Computed properties of CaSnCuO3 (P4mm)

CaSnCuO3 was modelled from MgSnZnO3 (P4mm; itself made from SnO by substitution) by replacing Mg by Ca, then replacing Zn by Cu.

Method
VASP relaxed the cell in rev-vdW-DF2, with PBE PAW potentials (O, Ca_sv, Cu, Sn_d), a 520 eV cutoff, Gaussian smearing of 0.1 eV.

Computing times, on virtual CPUs of a shared server
Method | k-points | One run
rev-vdW-DF2 (VASP) | 9×9×3 | 2.8 min on 8 CPUs
r2SCAN (VASP) | 9×9×3 | 4.4 min on 4 CPUs
One run is the wall time to compute the 12-atom cell from scratch, at fixed geometry with those k-points, plus any analysis of its bands, orbitals and charges, which differs between methods.

A machine-learned potential finds that this structure, once disturbed, distorts and gains at least 45 meV per atom. The density of states is a broadened average over interpolated bands, and can be 20% or more from the value at the Fermi level itself.

Structure
data_CaSnCuO3
_symmetry_space_group_name_H-M 'P4mm'
_symmetry_Int_Tables_number 99
_cell_length_a 3.923
_cell_length_b 3.923
_cell_length_c 11.65
_cell_angle_alpha 90
_cell_angle_beta 90
_cell_angle_gamma 90
loop_
_atom_site_label
_atom_site_fract_x
_atom_site_fract_y
_atom_site_fract_z
O1 0 0.5 0.9895
O2 0 0.5 0.3107
O3 0 0.5 0.7167
Ca1 0.5 0.5 0.6152
Ca2 0.5 0.5 0.8849
Cu1 0.5 0.5 0.2759
Cu2 0 0 0.7259
Sn1 0 0 0.0661
Sn2 0 0 0.3984

Properties
Property | rev-vdW-DF2
Formation energy (eV/atom) | −1.642
Volume per atom (Å³) | 14.94
Density of states within 0.4 eV of E_F (states/eV per atom) | 0.29

It has no band gap in rev-vdW-DF2, and the states at the Fermi level are mainly O p and Cu d.